Relaxed structures: CdSe

Films of CdSe with (110) faces were cut to different thicknesses. Each has the bulk's composition, and bare surfaces. The in-plane lattice was held at the bulk's, and all atoms relaxed.

The (110) surface of CdSe (F-43m), 8.7 Å film, relaxed in r2SCAN (VASP):
8
Lattice="6.1384 0 0 0 4.3405 0 0 0 19.5112" pbc="T T F"
Se 1.578 0 6.29
Cd 2.771 2.17 7.07
Cd 0.125 0 8.473
Se 4.734 2.17 8.783
Se 1.665 0 10.728
Cd 3.194 2.17 11.038
Cd 5.84 0 12.441
Se 4.647 2.17 13.222

The (110) surface of CdSe (F-43m), 10.9 Å film, relaxed in r2SCAN (VASP):
10
Lattice="6.1384 0 0 0 4.3405 0 0 0 21.6816" pbc="T T F"
Se 1.509 0 6.319
Cd 2.74 2.17 7.004
Cd 0.143 0 8.576
Se 4.729 2.17 8.688
Se 1.607 0 10.841
Cd 3.169 2.17 10.841
Se 4.729 2.17 12.994
Cd 0.143 0 13.106
Cd 2.74 2.17 14.677
Se 1.509 0 15.363
